Tetragonal Hf2VTiO8 from first principles

Hf2VTiO8 was derived from Hf2ZrTiO8 (P-4m2; itself made from HfO2 by substitution) by replacing Zr by V.

We optimised the atoms and lattice with plane-wave PBEsol in VASP, keeping the symmetry. For comparison we relaxed it with the machine-learned potential PET-OMat-S.

Computing times, on virtual CPUs of a shared server
Method | k-points | One run
PBEsol (VASP) | 9×9×3 | 3.5 min on 6 CPUs
PET-OMat-S | n/a | under 1 s on 1 CPU
One run is the wall time to compute the 12-atom cell from scratch, at fixed geometry with those k-points, plus any analysis of its bands, orbitals and charges, which differs between methods.

A machine-learned potential finds that this structure, once disturbed, distorts and gains at least 104 meV per atom. PBEsol often misses the gap of magnetic compounds like this one. The spins were started parallel, and another order may lie lower.

Property | PBEsol | PET-OMat-S
Formation energy (eV/atom) | −3.083 | n/a
Spin moment per atom (μB) | 0.08 | n/a
Volume per atom (Å³) | 10.09 | 10.63

It has no band gap in PBEsol.

At 0 K, PET-OMat-S finds it unstable, with imaginary vibration at the zone centre (down to 141i cm⁻¹).

The crystal is tetragonal, P-4m2 (No. 115), with a = 3.454 Å, c = 10.152 Å. Its sites are O 2g (0, 1/2, 0.3520), 2g (1/2, 0, 0.4116), 2g (1/2, 0, 0.1520), 2g (0, 1/2, 0.0896); Ti 1a (0, 0, 0); V 1d (0, 0, 1/2); Hf 2f (1/2, 1/2, 0.2517). Hf has 8 O at 2.00 to 2.39 Å; Ti has 8 O at 1.95 to 2.32 Å; V has 8 O at 1.95 to 2.29 Å.